Relaxed structures: Li2PNO2

In Li2PNO2, one P atom in 6 was replaced by Si, Ge or Sn. All runs used one cell of 36 atoms, in which the atoms and the lattice relaxed.

Si substituting for P in Li2PNO2 (Cmc21), 1 in 6, spin-polarized, relaxed in PBEsol:
36
Lattice="4.528 4.7526 -2.7089 -4.528 4.7526 -2.7089 0 4.744 5.4027" pbc="T T T"
P 0 9.498 -3.553
N 0 6.415 -3.35
N 0 11.125 -3.336
N 0 4.063 -2.098
N 0 8.762 -2.087
Li -3.008 7.088 -1.864
P 0 7.132 -1.876
Li 3.008 7.088 -1.864
P 0 11.856 -1.877
O -3.261 4.366 -1.664
O 3.261 4.366 -1.664
O -1.262 6.739 -1.052
O 1.262 6.739 -1.052
O -1.355 1.975 -1.015
O 1.355 1.975 -1.015
Li -1.507 4.76 -0.854
Li 1.507 4.76 -0.854
Li -1.502 9.514 -0.871
Li 1.502 9.514 -0.871
Li -1.498 7.162 0.835
Li 1.498 7.162 0.835
Li -1.508 11.901 0.852
Li 1.508 11.901 0.852
O -1.275 4.316 1.04
O 1.275 4.316 1.04
O -1.265 9.123 1.035
O 1.265 9.123 1.035
O -3.257 6.724 1.649
O 3.257 6.724 1.649
P 0 4.694 1.847
Li -3.023 9.548 1.841
P 0 9.53 1.849
Li 3.023 9.548 1.841
N 0 6.315 2.031
N 0 3.981 3.32
Si 0 7.099 3.584

Si substituting for P in Li2PNO2 (Cmc21), 1 in 6, spin-polarized, relaxed in r2SCAN:
36
Lattice="4.5263 4.7602 -2.7112 -4.5263 4.7602 -2.7112 0 4.733 5.3745" pbc="T T T"
P 0 9.505 -3.567
N 0 6.416 -3.353
N 0 11.129 -3.352
N 0 4.082 -2.083
N 0 8.767 -2.11
Li -2.989 7.082 -1.882
P 0 7.142 -1.899
Li 2.989 7.082 -1.882
P 0 11.853 -1.896
O -3.265 4.368 -1.669
O 3.265 4.368 -1.669
O -1.256 6.758 -1.068
O 1.256 6.758 -1.068
O -1.35 1.954 -1.028
O 1.35 1.954 -1.028
Li -1.505 4.779 -0.893
Li 1.505 4.779 -0.893
Li -1.481 9.519 -0.875
Li 1.481 9.519 -0.875
Li -1.529 7.202 0.778
Li 1.529 7.202 0.778
Li -1.502 11.894 0.834
Li 1.502 11.894 0.834
O -1.273 4.337 1.039
O 1.273 4.337 1.039
O -1.253 9.115 1.012
O 1.253 9.115 1.012
O -3.259 6.719 1.625
O 3.259 6.719 1.625
P 0 4.655 1.844
Li -3.001 9.537 1.817
P 0 9.517 1.848
Li 3.001 9.537 1.817
N 0 6.298 2.035
N 0 3.957 3.301
Si 0 7.143 3.599

Ge substituting for P in Li2PNO2 (Cmc21), 1 in 6, spin-polarized, relaxed in PBEsol:
36
Lattice="4.5513 4.778 -2.7186 -4.5513 4.778 -2.7186 0 4.771 5.4249" pbc="T T T"
P 0 9.551 -3.558
N 0 6.463 -3.364
N 0 11.18 -3.342
N 0 4.175 -2.067
N 0 8.814 -2.091
Li -3.008 7.114 -1.862
Li 3.008 7.114 -1.862
P 0 7.18 -1.883
P 0 11.928 -1.89
O -3.284 4.39 -1.656
O 3.284 4.39 -1.656
O -1.263 6.793 -1.059
O 1.263 6.793 -1.059
O -1.459 1.929 -0.974
O 1.459 1.929 -0.974
Li -1.524 4.811 -0.856
Li 1.524 4.811 -0.856
Li -1.513 9.571 -0.865
Li 1.513 9.571 -0.865
Li -1.506 7.216 0.817
Li 1.506 7.216 0.817
Li -1.493 11.973 0.861
Li 1.493 11.973 0.861
O -1.281 4.307 1.031
O 1.281 4.307 1.031
O -1.258 9.171 1.054
O 1.258 9.171 1.054
O -3.278 6.778 1.649
O 3.278 6.778 1.649
P 0 4.695 1.823
N 0 6.323 1.94
Li -3.017 9.576 1.861
P 0 9.597 1.873
Li 3.017 9.576 1.861
N 0 4.004 3.312
Ge 0 7.133 3.596

Ge substituting for P in Li2PNO2 (Cmc21), 1 in 6, spin-polarized, relaxed in r2SCAN:
36
Lattice="4.5504 4.7927 -2.7216 -4.5504 4.7927 -2.7216 0 4.762 5.3892" pbc="T T T"
P 0 9.568 -3.576
N 0 6.475 -3.37
N 0 11.196 -3.363
N 0 4.201 -2.058
N 0 8.83 -2.118
Li -2.989 7.114 -1.881
Li 2.989 7.114 -1.881
P 0 7.201 -1.912
P 0 11.934 -1.915
O -3.288 4.398 -1.665
O 3.288 4.398 -1.665
O -1.256 6.82 -1.078
O 1.256 6.82 -1.078
O -1.451 1.913 -0.988
O 1.451 1.913 -0.988
Li -1.525 4.847 -0.895
Li 1.525 4.847 -0.895
Li -1.487 9.586 -0.877
Li 1.487 9.586 -0.877
Li -1.542 7.272 0.754
Li 1.542 7.272 0.754
Li -1.487 11.98 0.838
Li 1.487 11.98 0.838
O -1.28 4.33 1.027
O 1.28 4.33 1.027
O -1.248 9.172 1.023
O 1.248 9.172 1.023
O -3.281 6.775 1.62
O 3.281 6.775 1.62
P 0 4.648 1.819
Li -3.001 9.576 1.83
Li 3.001 9.576 1.83
N 0 6.301 1.941
P 0 9.603 1.856
N 0 3.976 3.29
Ge 0 7.188 3.61

Sn substituting for P in Li2PNO2 (Cmc21), 1 in 6, spin-polarized, relaxed in PBEsol:
36
Lattice="4.5918 4.841 -2.7412 -4.5918 4.841 -2.7412 0 4.8173 5.4409" pbc="T T T"
P 0 9.672 -3.587
N 0 6.573 -3.399
N 0 11.305 -3.38
N 0 8.932 -2.117
N 0 4.357 -2.047
Li -2.999 7.19 -1.86
Li 2.999 7.19 -1.86
P 0 7.295 -1.908
P 0 12.087 -1.944
O -3.322 4.441 -1.655
O 3.322 4.441 -1.655
O -1.262 6.915 -1.081
O 1.262 6.915 -1.081
O -1.63 1.857 -0.904
O 1.63 1.857 -0.904
Li -1.546 4.938 -0.876
Li 1.546 4.938 -0.876
Li -1.531 9.699 -0.883
Li 1.531 9.699 -0.883
Li -1.507 7.328 0.782
Li 1.507 7.328 0.782
Li -1.468 12.128 0.848
Li 1.468 12.128 0.848
O -1.292 4.295 0.988
O 1.292 4.295 0.988
O -1.246 9.28 1.057
O 1.246 9.28 1.057
O -3.316 6.89 1.626
O 3.316 6.89 1.626
P 0 4.707 1.754
N 0 6.332 1.798
Li -2.995 9.637 1.875
Li 2.995 9.637 1.875
P 0 9.737 1.884
N 0 4.041 3.269
Sn 0 7.184 3.637

Sn substituting for P in Li2PNO2 (Cmc21), 1 in 6, spin-polarized, relaxed in r2SCAN:
36
Lattice="4.6018 4.862 -2.7456 -4.6018 4.862 -2.7456 0 4.8086 5.3974" pbc="T T T"
P 0 9.698 -3.607
N 0 6.601 -3.409
N 0 11.332 -3.407
N 0 4.393 -2.052
N 0 8.961 -2.145
P 0 12.101 -1.973
Li -2.979 7.188 -1.877
Li 2.979 7.188 -1.877
P 0 7.326 -1.945
O -3.335 4.453 -1.666
O 3.335 4.453 -1.666
O -1.253 6.949 -1.102
O 1.253 6.949 -1.102
O -1.622 1.852 -0.92
O 1.622 1.852 -0.92
Li -1.556 4.981 -0.914
Li 1.556 4.981 -0.914
Li -1.501 9.723 -0.907
Li 1.501 9.723 -0.907
Li -1.55 7.402 0.716
Li 1.55 7.402 0.716
Li -1.463 12.141 0.824
Li 1.463 12.141 0.824
O -1.291 4.312 0.978
O 1.291 4.312 0.978
O -1.239 9.297 1.016
O 1.239 9.297 1.016
O -3.327 6.887 1.593
O 3.327 6.887 1.593
P 0 4.644 1.751
N 0 6.295 1.789
Li -2.99 9.65 1.834
Li 2.99 9.65 1.834
P 0 9.771 1.844
N 0 4.008 3.246
Sn 0 7.242 3.641
